Relaxed structures: NbWMo3

Biaxial strain was applied to NbWMo3 in the (001) plane. Positive strain is tensile. Indices refer to the conventional cell of the ordered crystal (Fmm2). The atoms and the rest of the lattice relaxed, so that the only stress is the imposed one.

NbWMo3 (Fmm2), relaxed in revPBE (SIESTA):
{"group": "Fmm2", "cell": {"a": 3.203, "b": 4.537, "c": 22.661}, "sites": [["Mo", "4a", 0, 0, 0.3974], ["Mo", "4a", 0, 0, 0.6025], ["Mo", "4a", 0, 0, 0.7995], ["Nb", "4a", 0, 0, 0.9998], ["W", "4a", 0, 0, 0.2008]]}

NbWMo3 (Fmm2), -1% biaxial strain in the (001) plane, relaxed in PBEsol (VASP):
{"group": "Fmm2", "cell": {"a": 3.127, "b": 4.427, "c": 22.561}, "sites": [["Mo", "4a", 0, 0, 0.3975], ["Mo", "4a", 0, 0, 0.6023], ["Mo", "4a", 0, 0, 0.7996], ["Nb", "4a", 0, 0, 0.9998], ["W", "4a", 0, 0, 0.2008]]}

NbWMo3 (Fmm2), -1% biaxial strain in the (001) plane, relaxed in revPBE (SIESTA):
{"group": "Fmm2", "cell": {"a": 3.171, "b": 4.492, "c": 22.869}, "sites": [["Mo", "4a", 0, 0, 0.2006], ["Mo", "4a", 0, 0, 0.3975], ["Mo", "4a", 0, 0, 0.6027], ["Nb", "4a", 0, 0, 0.0001], ["W", "4a", 0, 0, 0.7991]]}

NbWMo3 (Fmm2), +1% biaxial strain in the (001) plane, relaxed in PBEsol (VASP):
{"group": "Fmm2", "cell": {"a": 3.19, "b": 4.517, "c": 22.151}, "sites": [["Mo", "4a", 0, 0, 0.3976], ["Mo", "4a", 0, 0, 0.6022], ["Mo", "4a", 0, 0, 0.7997], ["Nb", "4a", 0, 0, 0.9998], ["W", "4a", 0, 0, 0.2007]]}

NbWMo3 (Fmm2), +1% biaxial strain in the (001) plane, relaxed in revPBE (SIESTA):
{"group": "Fmm2", "cell": {"a": 3.235, "b": 4.583, "c": 22.454}, "sites": [["Mo", "4a", 0, 0, 0.2005], ["Mo", "4a", 0, 0, 0.3975], ["Mo", "4a", 0, 0, 0.6025], ["Nb", "4a", 0, 0, 0.0002], ["W", "4a", 0, 0, 0.7993]]}

NbWMo3 (Fmm2), +2% biaxial strain in the (001) plane, relaxed in PBEsol (VASP):
{"group": "Fmm2", "cell": {"a": 3.221, "b": 4.561, "c": 21.944}, "sites": [["Mo", "4a", 0, 0, 0.2003], ["Mo", "4a", 0, 0, 0.3978], ["Mo", "4a", 0, 0, 0.6023], ["Nb", "4a", 0, 0, 0.0002], ["W", "4a", 0, 0, 0.7994]]}

NbWMo3 (Fmm2), +2% biaxial strain in the (001) plane, relaxed in revPBE (SIESTA):
{"group": "Fmm2", "cell": {"a": 3.268, "b": 4.628, "c": 22.245}, "sites": [["Mo", "4a", 0, 0, 0.2004], ["Mo", "4a", 0, 0, 0.3976], ["Mo", "4a", 0, 0, 0.6025], ["Nb", "4a", 0, 0, 0.0002], ["W", "4a", 0, 0, 0.7993]]}

NbWMo3 (Fmm2), +2% biaxial strain in the (001) plane, other dimensions held, relaxed in PBEsol (VASP):
{"group": "Fmm2", "cell": {"a": 3.221, "b": 4.561, "c": 22.354}, "sites": [["Mo", "4a", 0, 0, 0.2005], ["Mo", "4a", 0, 0, 0.3975], ["Mo", "4a", 0, 0, 0.6026], ["Nb", "4a", 0, 0, 0.0002], ["W", "4a", 0, 0, 0.7993]]}

NbWMo3 (Fmm2), +2% biaxial strain in the (001) plane, other dimensions held, relaxed in revPBE (SIESTA):
{"group": "Fmm2", "cell": {"a": 3.268, "b": 4.628, "c": 22.66}, "sites": [["Mo", "4a", 0, 0, 0.2007], ["Mo", "4a", 0, 0, 0.3972], ["Mo", "4a", 0, 0, 0.6028], ["Nb", "4a", 0, 0, 0.0001], ["W", "4a", 0, 0, 0.7992]]}
